Cu2HgBrCl2I (P1)

Cu2HgBrCl2I was modelled from Cu2HgBr3I (P1) by replacing 66.7% of the Br by Cl in an ordered pattern.

How was it computed?
Our DFT code relaxed the cell in HSE06, with our DFT code's soft PAW datasets, plane waves to 420 eV, Gaussian smearing of 0.02 eV, and energies, forces and stresses corrected to twice the k-points along each axis by r2SCAN's change. A copy was also relaxed with r2SCAN (our DFT code) and the machine-learned potential PET-OMAD-S.

Computing times, on virtual CPUs of a shared AMD EPYC server
Method | k-points | One run
HSE06 (our DFT code) | 3×3×3 | 1.7 min on 1 CPU
r2SCAN (our DFT code) | 5×5×5 | 2.7 min on 1 CPU
B1WC (VASP) | 3×3×3 | not given
PET-OMAD-S | n/a | under 1 s on 1 CPU
One run is the wall time to compute the 7-atom cell from scratch, at fixed geometry with those k-points, plus any analysis of its bands, orbitals and charges, which differs between methods. Semilocal runs correct the energies, forces and stresses of HSE06 (our DFT code) for a coarse k-mesh, and a single run's time leaves them out.

Spin-orbit coupling is left out of the properties listed below, though the crystal holds Hg and I. The formation energy's elemental references include the Br2 molecule and the I2 molecule. The HSE06 k-mesh is coarse, which can put its gap about 0.05 eV off.

Where are the atoms?
The crystal is triclinic (P1). Its primitive cell in JSON:
{"lattice_angstrom": [[5.9453, -0.1053, 0.0372], [-0.2756, 5.8885, 0.0115], [-2.6603, -2.7734, 5.691]], "species": ["Cu", "Cu", "Cl", "Cl", "Br", "I", "Hg"], "fractional": [[0.9812, 0.9909, 0.9666], [0.2633, 0.7668, 0.528], [0.1449, 0.1063, 0.7496], [0.6134, 0.6639, 0.7478], [0.3336, 0.8747, 0.2325], [0.8966, 0.3562, 0.2798], [0.5224, 0.5149, 0.0301]]}

What does the calculation predict?
Property | Method and value
Band gap (eV) | HSE06 gives 1.78, r2SCAN gives 0.48
Formation energy (eV/atom) | HSE06 gives −0.604, r2SCAN gives −0.564, PET-OMAD-S gives −0.457
Volume per atom (Å³) | HSE06 gives 28.55, r2SCAN gives 27.46, PET-OMAD-S gives 26.44
Bulk modulus (GPa) | PET-OMAD-S gives 20

In HSE06 the gap is direct.

What is known of its stability?
At 0 K, HSE06 finds no imaginary vibration at the zone centre.